Computed properties of Nb2Mo7W5 (Pm)

This crystal was derived from NbMo6 (R-3m) by replacing 41.7% of the Mo by W in an ordered pattern.

Structure relaxed by r2SCAN in the program VASP. Relaxed separately: PBEsol (VASP) and the machine-learned potential PET-MAD-S 1.6.

Computing times, on virtual CPUs of a shared Intel Xeon server
Method | k-points | One run
r2SCAN (VASP) | 8×5×5 | not given
r2SCAN (GPAW) | 8×5×5 | 16 min on 8 CPUs
PBEsol (VASP) | 8×5×5 | not given
v2-sregTM (VASP) | 8×5×5 | not given
SCAN (VASP) | 8×5×5 | not given
PET-MAD-S 1.6 | n/a | under 1 s on 1 CPU
One run is the wall time to compute the 14-atom cell from scratch, at fixed geometry with those k-points, plus any analysis of its bands, orbitals and charges, which differs between methods.

The density of states is a broadened average over interpolated bands, and can be 20% or more from the value at the Fermi level itself.

The crystal is monoclinic (Pm). Its primitive cell in extended XYZ format, in Å:
14
Lattice="-4.4955 0 0 0 2.5882 -6.4174 0 -7.7881 -0.0094" pbc="T T T"
Nb 0 -5.2 -6.411
Nb -2.248 -1.306 -6.416
Mo 0 -5.195 -3.655
Mo -2.248 -1.304 -3.653
Mo -2.248 -3.897 -2.774
Mo 0 -0.007 -5.489
Mo -2.248 -3.9 -5.488
Mo -2.248 -6.493 -1.846
Mo 0 -2.599 -1.843
W 0 -0.004 -2.771
W 0 -5.196 -0.947
W -2.248 -1.296 -0.944
W -2.248 1.29 -4.582
W 0 -2.598 -4.591

At 0 K, PET-MAD-S 1.6 finds no imaginary vibration in a supercell of 56 atoms.

Property | r2SCAN | PBEsol | PET-MAD-S 1.6
Formation energy (eV/atom) | −0.055 | −0.057 | −0.029
Volume per atom (Å³) | 16.06 | 15.73 | 16.12
Bulk modulus (GPa) | n/a | n/a | 195
Density of states within 0.4 eV of E_F (states/eV per atom) | 0.46 | 0.50 | n/a

It has no band gap in r2SCAN, and the states at the Fermi level are mainly Mo d and W d.